Relaxed structures: Hf2NbVO8F2

Hydrostatic pressure was applied to Hf2NbVO8F2. The atoms and the lattice relaxed at each pressure.

Hf2NbVO8F2 (Cm), relaxed in r2SCAN (VASP):
{"group": "Cm", "cell": {"a": 9.188, "b": 6.972, "c": 8.086, "beta": 118.46}, "sites": [["F", "2a", 0.0726, 0, 0.8988], ["F", "2a", 0.4345, 0.5, 0.0952], ["Hf", "2a", 0.1937, 0, 0.1931], ["Hf", "2a", 0.3097, 0.5, 0.8009], ["Nb", "2a", 0.3652, 0, 0.7141], ["O", "2a", 0.0829, 0.5, 0.7644], ["O", "2a", 0.2327, 0, 0.4563], ["O", "2a", 0.255, 0.5, 0.527], ["O", "2a", 0.4267, 0, 0.2366], ["O", "4b", 0.1714, 0.297, 0.1953], ["O", "4b", 0.326, 0.2122, 0.8185], ["V", "2a", 0.1323, 0.5, 0.2861]]}

Hf2NbVO8F2 (Cm), relaxed in PBEsol (GPAW):
{"group": "Cm", "cell": {"a": 9.243, "b": 6.967, "c": 8.293, "beta": 119.5}, "sites": [["F", "2a", 0.0771, 0, 0.9065], ["F", "2a", 0.4294, 0.5, 0.0881], ["Hf", "2a", 0.1907, 0, 0.1976], ["Hf", "2a", 0.3124, 0.5, 0.7966], ["Nb", "2a", 0.3683, 0, 0.7099], ["O", "2a", 0.0844, 0.5, 0.7601], ["O", "2a", 0.2325, 0, 0.4579], ["O", "2a", 0.2548, 0.5, 0.5266], ["O", "2a", 0.4244, 0, 0.2406], ["O", "4b", 0.1681, 0.2976, 0.2017], ["O", "4b", 0.3302, 0.2101, 0.8115], ["V", "2a", 0.1293, 0.5, 0.2898]]}
